Relaxed structures: Ba7Bi3O2

In Ba7Bi3O2, one Bi atom in 6 (9-fold site) was replaced by Sn, Sb or W. All runs used one cell of 24 atoms, in which the atoms and the lattice relaxed.

Sn substituting for Bi (9-fold site) in Ba7Bi3O2 (I4/mmm), 1 in 6, relaxed in r2SCAN:
24
Lattice="-5.3574 5.3574 0 5.3581 5.3581 0 2.6791 2.6791 -14.9805" pbc="T T T"
Bi 0 5.358 -14.957
Bi 5.358 5.358 -14.945
O 2.679 8.037 -12.382
O 2.679 2.679 -12.281
Ba 2.679 5.368 -12.123
Ba 0.01 8.037 -12.123
Ba 5.348 8.037 -12.123
Ba 2.679 10.706 -12.123
Bi 0 5.358 -9.624
Bi 5.358 5.358 -9.629
Ba 2.679 2.679 -8.905
Ba 2.679 8.037 -8.742
Ba 5.358 5.358 -6.063
Ba 0 5.358 -6.04
Bi 2.679 2.679 -5.365
Sn 2.679 8.037 -5.293
Ba -0.017 2.678 -2.9
Ba -2.68 5.341 -2.9
Ba 2.68 5.375 -2.9
Ba 0.017 8.038 -2.9
O 0 5.358 -2.727
O 5.358 5.358 -2.675
Ba 0 5.358 -0.036
Ba 5.358 5.358 -0.012

Sn substituting for Bi (9-fold site) in Ba7Bi3O2 (I4/mmm), 1 in 6, relaxed in PBEsol:
24
Lattice="-5.2863 5.2863 0 5.2871 5.2871 0 2.6435 2.6435 -14.7173" pbc="T T T"
Bi 0 5.287 -14.697
Bi 5.287 5.287 -14.686
O 2.644 7.93 -12.166
O 2.644 2.644 -12.059
Ba 2.644 5.297 -11.907
Ba 0.01 7.93 -11.907
Ba 5.277 7.93 -11.907
Ba 2.644 10.564 -11.907
Bi 0 5.287 -9.444
Bi 5.287 5.287 -9.45
Ba 2.644 2.644 -8.76
Ba 2.644 7.93 -8.599
Ba 0 5.287 -5.897
Ba 5.287 5.287 -5.925
Bi 2.644 2.644 -5.273
Sn 2.644 7.93 -5.198
Ba -0.014 2.642 -2.845
Ba -2.645 5.272 -2.845
Ba 2.645 5.301 -2.845
Ba 0.015 7.932 -2.845
O 0 5.287 -2.727
O 5.287 5.287 -2.663
Ba 0 5.287 -0.042
Ba 5.287 5.287 -0.012

Sb substituting for Bi (9-fold site) in Ba7Bi3O2 (I4/mmm), 1 in 6, relaxed in r2SCAN:
24
Lattice="-5.372 5.372 0 5.3719 5.3719 0 2.686 2.686 -14.7221" pbc="T T T"
O 2.686 2.686 -12.05
O 2.686 8.058 -12.087
Ba 2.686 5.376 -11.922
Ba 0.004 8.058 -11.922
Ba 5.368 8.058 -11.922
Ba 2.686 10.74 -11.922
Bi 0 5.372 -9.43
Bi 5.372 5.372 -9.431
Ba 2.686 2.686 -8.783
Ba 2.686 8.058 -8.699
Ba 0 5.372 -5.855
Ba 5.372 5.372 -5.861
Bi 2.686 2.686 -5.267
Sb 2.686 8.058 -5.221
Ba -0.008 2.685 -2.809
Ba -2.687 5.364 -2.809
O 0 5.372 -2.794
Ba 2.687 5.38 -2.809
O 5.372 5.372 -2.777
Ba 0.008 8.059 -2.809
Bi 2.686 2.686 -0.008
Ba 0 5.372 -0.018
Ba 5.372 5.372 -0.009
Bi 2.686 8.058 -0.004

Sb substituting for Bi (9-fold site) in Ba7Bi3O2 (I4/mmm), 1 in 6, relaxed in PBEsol:
24
Lattice="-5.3059 5.3059 0 5.3058 5.3058 0 2.6529 2.6529 -14.4374" pbc="T T T"
O 2.653 2.653 -11.795
O 2.653 7.959 -11.835
Ba 2.653 5.311 -11.689
Ba 0.005 7.959 -11.689
Ba 5.301 7.959 -11.689
Ba 2.653 10.607 -11.689
Bi 0 5.306 -9.244
Bi 5.306 5.306 -9.244
Ba 2.653 2.653 -8.639
Ba 2.653 7.959 -8.547
Ba 0 5.306 -5.709
Ba 5.306 5.306 -5.714
Bi 2.653 2.653 -5.166
Sb 2.653 7.959 -5.115
Ba -0.009 2.652 -2.755
Ba -2.654 5.297 -2.755
O 0 5.306 -2.79
Ba 2.653 5.314 -2.755
O 5.306 5.306 -2.771
Ba 0.009 7.959 -2.755
Bi -2.653 2.653 -0.001
Bi 2.653 2.653 -0.005
Ba 0 5.306 -0.018
Ba 5.306 5.306 -0.007

W substituting for Bi (9-fold site) in Ba7Bi3O2 (I4/mmm), 1 in 6, relaxed in r2SCAN:
24
Lattice="-5.3434 5.3434 0 5.3465 5.3465 0 2.6732 2.6732 -14.6863" pbc="T T T"
Bi 0.002 5.345 -14.618
O 2.675 8.018 -12.257
O 2.673 2.673 -11.993
Ba 2.67 5.383 -11.83
Ba 0.04 8.014 -11.83
Ba 5.31 8.023 -11.83
Ba 2.679 10.653 -11.83
Bi 0.002 5.345 -9.387
Bi 5.346 5.346 -9.392
Ba 2.673 2.673 -8.751
Ba 2.675 8.018 -7.895
Ba 5.346 5.346 -5.882
Ba 0.002 5.345 -5.848
Bi 2.673 2.673 -5.33
W 2.675 8.018 -4.982
Ba -0.111 2.669 -3.014
Ba -2.675 5.233 -3.014
Ba 2.678 5.457 -3.014
Ba 0.114 8.021 -3.014
O 0.002 5.345 -2.847
O 5.346 5.346 -2.721
Ba 0.002 5.345 -0.154
Ba 5.346 5.346 -0.086
Bi 2.673 2.673 -0.031

W substituting for Bi (9-fold site) in Ba7Bi3O2 (I4/mmm), 1 in 6, relaxed in PBEsol:
24
Lattice="-5.2619 5.2619 0 5.266 5.266 0 2.633 2.633 -14.4649" pbc="T T T"
Bi 0.002 5.264 -14.417
O 2.635 7.897 -12.067
O 2.633 2.633 -11.808
Ba 2.632 5.3 -11.655
Ba 0.038 7.893 -11.655
Ba 5.232 7.9 -11.655
Ba 2.639 10.494 -11.655
Bi 0.002 5.264 -9.233
Bi 5.266 5.266 -9.233
Ba 2.633 2.633 -8.622
Ba 2.635 7.897 -7.87
Ba 0.002 5.264 -5.723
Ba 5.266 5.266 -5.749
Bi 2.633 2.633 -5.24
W 2.635 7.897 -4.919
Ba -0.113 2.628 -2.956
Ba -2.634 5.149 -2.956
Ba 2.638 5.379 -2.956
Ba 0.117 7.9 -2.956
O 0.002 5.264 -2.822
O 5.266 5.266 -2.693
Ba 0.002 5.264 -0.158
Ba 5.266 5.266 -0.086
Bi 2.633 2.633 -0.032
